Relaxed structures: MgZrRuRh

In MgZrRuRh, every Mg atom was replaced by Zn or Ag. Each began in the structure of MgZrRuRh, and the atoms and the lattice relaxed within its symmetry.

MgZrRuRh (F-43m), relaxed in LDA (Quantum ESPRESSO):
{"group": "F-43m", "cell": {"a": 6.263}, "sites": [["Mg", "4a", 0, 0, 0], ["Rh", "4d", 0.25, 0.25, 0.75], ["Ru", "4c", 0.25, 0.25, 0.25], ["Zr", "4b", 0, 0, 0.5]]}

MgZrRuRh (F-43m), relaxed in r2SCAN-L (VASP):
{"group": "F-43m", "cell": {"a": 6.381}, "sites": [["Mg", "4a", 0, 0, 0], ["Rh", "4d", 0.25, 0.25, 0.75], ["Ru", "4c", 0.25, 0.25, 0.25], ["Zr", "4b", 0, 0, 0.5]]}

MgZrRuRh (F-43m), relaxed in rSCAN (GPAW):
{"group": "F-43m", "cell": {"a": 6.361}, "sites": [["Mg", "4a", 0, 0, 0], ["Rh", "4d", 0.25, 0.25, 0.75], ["Ru", "4c", 0.25, 0.25, 0.25], ["Zr", "4b", 0, 0, 0.5]]}

MgZrRuRh (F-43m), relaxed in HSE06 (our DFT code):
{"group": "F-43m", "cell": {"a": 6.338}, "sites": [["Mg", "4a", 0, 0, 0], ["Rh", "4d", 0.25, 0.25, 0.75], ["Ru", "4c", 0.25, 0.25, 0.25], ["Zr", "4b", 0, 0, 0.5]]}

MgZrRuRh (F-43m), relaxed in HSEsol (our DFT code):
{"group": "F-43m", "cell": {"a": 6.289}, "sites": [["Mg", "4a", 0, 0, 0], ["Rh", "4d", 0.25, 0.25, 0.75], ["Ru", "4c", 0.25, 0.25, 0.25], ["Zr", "4b", 0, 0, 0.5]]}

ZnZrRuRh (F-43m), relaxed in PBEsol (our DFT code):
{"group": "F-43m", "cell": {"a": 6.217}, "sites": [["Rh", "4d", 0.25, 0.25, 0.75], ["Ru", "4c", 0.25, 0.25, 0.25], ["Zn", "4a", 0, 0, 0], ["Zr", "4b", 0, 0, 0.5]]}

ZnZrRuRh (F-43m), relaxed in LDA (Quantum ESPRESSO):
{"group": "F-43m", "cell": {"a": 6.166}, "sites": [["Rh", "4d", 0.25, 0.25, 0.75], ["Ru", "4c", 0.25, 0.25, 0.25], ["Zn", "4a", 0, 0, 0], ["Zr", "4b", 0, 0, 0.5]]}

ZnZrRuRh (F-43m), relaxed in r2SCAN-L (VASP):
{"group": "F-43m", "cell": {"a": 6.295}, "sites": [["Rh", "4d", 0.25, 0.25, 0.75], ["Ru", "4c", 0.25, 0.25, 0.25], ["Zn", "4a", 0, 0, 0], ["Zr", "4b", 0, 0, 0.5]]}

ZnZrRuRh (F-43m), relaxed in rSCAN (GPAW):
{"group": "F-43m", "cell": {"a": 6.26}, "sites": [["Rh", "4d", 0.25, 0.25, 0.75], ["Ru", "4c", 0.25, 0.25, 0.25], ["Zn", "4a", 0, 0, 0], ["Zr", "4b", 0, 0, 0.5]]}

ZnZrRuRh (F-43m), relaxed in HSE06 (our DFT code):
{"group": "F-43m", "cell": {"a": 6.254}, "sites": [["Rh", "4d", 0.25, 0.25, 0.75], ["Ru", "4c", 0.25, 0.25, 0.25], ["Zn", "4a", 0, 0, 0], ["Zr", "4b", 0, 0, 0.5]]}

ZnZrRuRh (F-43m), relaxed in HSEsol (our DFT code):
{"group": "F-43m", "cell": {"a": 6.202}, "sites": [["Rh", "4d", 0.25, 0.25, 0.75], ["Ru", "4c", 0.25, 0.25, 0.25], ["Zn", "4a", 0, 0, 0], ["Zr", "4b", 0, 0, 0.5]]}

AgZrRuRh (F-43m), unstable to distortion according to a learned potential, relaxed in PBEsol (our DFT code):
{"group": "F-43m", "cell": {"a": 6.332}, "sites": [["Ag", "4a", 0, 0, 0], ["Rh", "4d", 0.25, 0.25, 0.75], ["Ru", "4c", 0.25, 0.25, 0.25], ["Zr", "4b", 0, 0, 0.5]]}

AgZrRuRh (F-43m), unstable to distortion according to a learned potential, relaxed in LDA (Quantum ESPRESSO):
{"group": "F-43m", "cell": {"a": 6.284}, "sites": [["Ag", "4a", 0, 0, 0], ["Rh", "4d", 0.25, 0.25, 0.75], ["Ru", "4c", 0.25, 0.25, 0.25], ["Zr", "4b", 0, 0, 0.5]]}

AgZrRuRh (F-43m), unstable to distortion according to a learned potential, relaxed in r2SCAN-L (VASP):
{"group": "F-43m", "cell": {"a": 6.421}, "sites": [["Ag", "4a", 0, 0, 0], ["Rh", "4d", 0.25, 0.25, 0.75], ["Ru", "4c", 0.25, 0.25, 0.25], ["Zr", "4b", 0, 0, 0.5]]}

AgZrRuRh (F-43m), unstable to distortion according to a learned potential, relaxed in rSCAN (GPAW):
{"group": "F-43m", "cell": {"a": 6.387}, "sites": [["Ag", "4a", 0, 0, 0], ["Rh", "4d", 0.25, 0.25, 0.75], ["Ru", "4c", 0.25, 0.25, 0.25], ["Zr", "4b", 0, 0, 0.5]]}

AgZrRuRh (F-43m), unstable to distortion according to a learned potential, relaxed in HSE06 (our DFT code):
{"group": "F-43m", "cell": {"a": 6.375}, "sites": [["Ag", "4a", 0, 0, 0], ["Rh", "4d", 0.25, 0.25, 0.75], ["Ru", "4c", 0.25, 0.25, 0.25], ["Zr", "4b", 0, 0, 0.5]]}

AgZrRuRh (F-43m), unstable to distortion according to a learned potential, relaxed in HSEsol (our DFT code):
{"group": "F-43m", "cell": {"a": 6.316}, "sites": [["Ag", "4a", 0, 0, 0], ["Rh", "4d", 0.25, 0.25, 0.75], ["Ru", "4c", 0.25, 0.25, 0.25], ["Zr", "4b", 0, 0, 0.5]]}

AgZrRuRh (F-43m), held on the lattice of MgZrRuRh, relaxed in r2SCAN (our DFT code):
{"group": "F-43m", "cell": {"a": 6.356}, "sites": [["Ag", "4a", 0, 0, 0], ["Rh", "4d", 0.25, 0.25, 0.75], ["Ru", "4c", 0.25, 0.25, 0.25], ["Zr", "4b", 0, 0, 0.5]]}

AgZrRuRh (F-43m), held on the lattice of MgZrRuRh, relaxed in PBEsol (our DFT code):
{"group": "F-43m", "cell": {"a": 6.317}, "sites": [["Ag", "4a", 0, 0, 0], ["Rh", "4d", 0.25, 0.25, 0.75], ["Ru", "4c", 0.25, 0.25, 0.25], ["Zr", "4b", 0, 0, 0.5]]}

AgZrRuRh (F-43m), held on the lattice of MgZrRuRh, relaxed in LDA (Quantum ESPRESSO):
{"group": "F-43m", "cell": {"a": 6.263}, "sites": [["Ag", "4a", 0, 0, 0], ["Rh", "4d", 0.25, 0.25, 0.75], ["Ru", "4c", 0.25, 0.25, 0.25], ["Zr", "4b", 0, 0, 0.5]]}

AgZrRuRh (F-43m), held on the lattice of MgZrRuRh, relaxed in r2SCAN-L (VASP):
{"group": "F-43m", "cell": {"a": 6.381}, "sites": [["Ag", "4a", 0, 0, 0], ["Rh", "4d", 0.25, 0.25, 0.75], ["Ru", "4c", 0.25, 0.25, 0.25], ["Zr", "4b", 0, 0, 0.5]]}

AgZrRuRh (F-43m), held on the lattice of MgZrRuRh, relaxed in rSCAN (GPAW):
{"group": "F-43m", "cell": {"a": 6.361}, "sites": [["Ag", "4a", 0, 0, 0], ["Rh", "4d", 0.25, 0.25, 0.75], ["Ru", "4c", 0.25, 0.25, 0.25], ["Zr", "4b", 0, 0, 0.5]]}

AgZrRuRh (F-43m), held on the lattice of MgZrRuRh, relaxed in HSE06 (our DFT code):
{"group": "F-43m", "cell": {"a": 6.338}, "sites": [["Ag", "4a", 0, 0, 0], ["Rh", "4d", 0.25, 0.25, 0.75], ["Ru", "4c", 0.25, 0.25, 0.25], ["Zr", "4b", 0, 0, 0.5]]}

AgZrRuRh (F-43m), held on the lattice of MgZrRuRh, relaxed in HSEsol (our DFT code):
{"group": "F-43m", "cell": {"a": 6.289}, "sites": [["Ag", "4a", 0, 0, 0], ["Rh", "4d", 0.25, 0.25, 0.75], ["Ru", "4c", 0.25, 0.25, 0.25], ["Zr", "4b", 0, 0, 0.5]]}
